Relaxed structures: La2RuTiO6

In La2RuTiO6, every Ru atom was replaced by Mn, Ni or Bi. Each began in the structure of La2RuTiO6, and the atoms and the lattice relaxed within its symmetry.

La2MnTiO6 (Fm-3m), spin-polarized, unstable to distortion according to a learned potential, relaxed in LDA (VASP):
{"group": "Fm-3m", "cell": {"a": 7.613}, "sites": [["La", "8c", 0.25, 0.25, 0.25], ["Mn", "4a", 0, 0, 0], ["O", "24e", 0, 0, 0.2473], ["Ti", "4b", 0, 0, 0.5]]}

La2NiTiO6 (Fm-3m), spin-polarized, unstable to distortion according to a learned potential, relaxed in LDA (VASP):
{"group": "Fm-3m", "cell": {"a": 7.675}, "sites": [["La", "8c", 0.25, 0.25, 0.25], ["Ni", "4a", 0, 0, 0], ["O", "24e", 0, 0, 0.2521], ["Ti", "4b", 0, 0, 0.5]]}
